Computed properties of AuAlSeS (P-1)

AuAlSeS was derived from AuAlS2 (C2/c) by replacing 50% of the S by Se in an ordered pattern.

How was it computed?
We optimised the atoms and lattice with plane-wave r2SCAN in our DFT code, keeping the symmetry. We then ran the hybrid HSE06 (VASP) on the result. For comparison we relaxed it with PBEsol (our DFT code).

Computing times, on virtual CPUs of a shared AMD EPYC server
Method | k-points | One run
r2SCAN (our DFT code) | 7×4×7 | 1.8 min on 1 CPU
PBEsol (our DFT code) | 7×4×7 | 66 s on 1 CPU
r2SCAN+rVV10 (VASP) | 7×4×7 | not given
rMS-RPBEl (VASP) | 7×4×7 | not given
HSE06 (VASP) | 4×2×4 | not given
DD-RSH-CAM (VASP) | 4×2×4 | not given
One run is the wall time to compute the 8-atom cell from scratch, at fixed geometry with those k-points, plus any analysis of its bands, orbitals and charges, which differs between methods. One run of DD-RSH-CAM (VASP) leaves out the run for its permittivity.

The formation energy's elemental references include the S8 molecule.

Where are the atoms?
data_AuAlSeS
_symmetry_space_group_name_H-M 'P-1'
_symmetry_Int_Tables_number 2
_cell_length_a 3.681
_cell_length_b 6.298
_cell_length_c 7.541
_cell_angle_alpha 107.29
_cell_angle_beta 100.08
_cell_angle_gamma 90.5
loop_
_atom_site_label
_atom_site_fract_x
_atom_site_fract_y
_atom_site_fract_z
Al1 0.5 0.5 0.5
Al2 0 0 0.5
Se1 0.4102 0.1005 0.3056
S1 0.0405 0.3937 0.6795
Au1 0 0.5 0
Au2 0 0 0

What is known of its stability?
At 0 K, r2SCAN finds no imaginary vibration at the zone centre. Its r2SCAN energy of mixing from AuAlS2 and AuAlSe2 in the C2/c structure is +17 meV/atom.

What does the calculation predict?
Property | r2SCAN | HSE06 | PBEsol
Band gap (eV) | 0.99 | 1.38 | 0.45
Formation energy (eV/atom) | −0.709 | n/a | −0.595
Volume per atom (Å³) | 20.50 | n/a | 20.05
Mean static permittivity | 12.7 | n/a | n/a
Bulk modulus (GPa) | n/a | n/a | 74
Harmonic-mean electron mass (m_e) | 0.288 | n/a | 0.249

In r2SCAN the gap is indirect; the valence edge is mainly Au d and Se p; the conduction edge is mainly Au p and Al s. The hybrid DD-RSH-CAM in the program VASP disagrees on the band gap, giving 1.77 eV.